Relaxed structures: Sr2Pd4PAs3

One point defect at a time was put into Sr2Pd4PAs3: As vacancy (4-fold site); Pd-on-As antisite (4-fold site). The perfect cell has 40 atoms. Its lattice was held, and the atoms relaxed.

A neutral As vacancy (4-fold site) in Sr2Pd4PAs3 (P-4m2), 40-atom cell, relaxed in r2SCAN:
{"group": "I-4m2", "cell": {"a": 8.835, "c": 20.048}, "sites": [["As", "2d", 0, 0.5, 0.75], ["As", "4e", 0, 0, 0.2499], ["As", "8i", 0, 0.2508, 0.5665], ["As", "8i", 0, 0.2536, 0.0679], ["P", "8h", 0.2413, 0.2587, 0.25], ["Pd", "2a", 0, 0, 0], ["Pd", "2b", 0, 0, 0.5], ["Pd", "4f", 0, 0.5, 0.5011], ["Pd", "8g", 0.2472, 0.2472, 0], ["Pd", "8i", 0, 0.2503, 0.6955], ["Pd", "8i", 0, 0.2643, 0.1953], ["Sr", "8i", 0, 0.2468, 0.8708], ["Sr", "8i", 0, 0.2481, 0.3723]]}

A neutral As vacancy (4-fold site) in Sr2Pd4PAs3 (P-4m2), 40-atom cell, relaxed in PBEsol:
{"group": "I-4m2", "cell": {"a": 8.715, "c": 19.999}, "sites": [["As", "2d", 0, 0.5, 0.75], ["As", "4e", 0, 0, 0.2499], ["As", "8i", 0, 0.2503, 0.5666], ["As", "8i", 0, 0.2541, 0.0691], ["P", "8h", 0.2437, 0.2563, 0.25], ["Pd", "2a", 0, 0, 0], ["Pd", "2b", 0, 0, 0.5], ["Pd", "4f", 0, 0.5, 0.5009], ["Pd", "8g", 0.2456, 0.2456, 0], ["Pd", "8i", 0, 0.2503, 0.6934], ["Pd", "8i", 0, 0.2669, 0.196], ["Sr", "8i", 0, 0.2463, 0.8707], ["Sr", "8i", 0, 0.2482, 0.3724]]}

A neutral Pd-on-As antisite (4-fold site) in Sr2Pd4PAs3 (P-4m2), 40-atom cell, relaxed in r2SCAN:
{"group": "I-4m2", "cell": {"a": 8.835, "c": 20.048}, "sites": [["As", "2d", 0, 0.5, 0.75], ["As", "4e", 0, 0, 0.2528], ["As", "8i", 0, 0.2478, 0.0656], ["As", "8i", 0, 0.2491, 0.566], ["P", "8h", 0.2405, 0.2595, 0.25], ["Pd", "2a", 0, 0, 0], ["Pd", "2b", 0, 0, 0.5], ["Pd", "2c", 0, 0.5, 0.25], ["Pd", "4f", 0, 0.5, 0.5003], ["Pd", "8g", 0.2497, 0.2497, 0], ["Pd", "8i", 0, 0.24, 0.1906], ["Pd", "8i", 0, 0.2497, 0.6947], ["Sr", "8i", 0, 0.2501, 0.3731], ["Sr", "8i", 0, 0.2524, 0.8722]]}

A neutral Pd-on-As antisite (4-fold site) in Sr2Pd4PAs3 (P-4m2), 40-atom cell, relaxed in PBEsol:
{"group": "I-4m2", "cell": {"a": 8.715, "c": 19.999}, "sites": [["As", "2d", 0, 0.5, 0.75], ["As", "4e", 0, 0, 0.2518], ["As", "8i", 0, 0.2478, 0.0655], ["As", "8i", 0, 0.2488, 0.5667], ["P", "8h", 0.241, 0.259, 0.25], ["Pd", "2a", 0, 0, 0], ["Pd", "2b", 0, 0, 0.5], ["Pd", "2c", 0, 0.5, 0.25], ["Pd", "4f", 0, 0.5, 0.5005], ["Pd", "8g", 0.2499, 0.2499, 0.5], ["Pd", "8i", 0, 0.2408, 0.189], ["Pd", "8i", 0, 0.2493, 0.6932], ["Sr", "8i", 0, 0.2507, 0.3728], ["Sr", "8i", 0, 0.2526, 0.8723]]}
